Relaxed structures: TiTa2Nb4

In TiTa2Nb4, every Ti atom was replaced by Al or Mo. Each began in the structure of TiTa2Nb4, and the atoms and the lattice relaxed within its symmetry.

AlTa2Nb4 (C2/m), relaxed in PBEsol (GPAW):
{"group": "C2/m", "cell": {"a": 10.032, "b": 3.379, "c": 7.255, "beta": 99.79}, "sites": [["Al", "2c", 0, 0, 0.5], ["Nb", "4i", 0.065, 0.5, 0.2134], ["Nb", "4i", 0.1454, 0, 0.9244], ["Ta", "4i", 0.2204, 0.5, 0.643]]}

MoTa2Nb4 (C2/m), relaxed in PBEsol (GPAW):
{"group": "C2/m", "cell": {"a": 10.263, "b": 3.243, "c": 7.311, "beta": 98.9}, "sites": [["Mo", "2c", 0, 0, 0.5], ["Nb", "4i", 0.0688, 0.5, 0.2213], ["Nb", "4i", 0.1441, 0, 0.9346], ["Ta", "4i", 0.2078, 0.5, 0.6406]]}
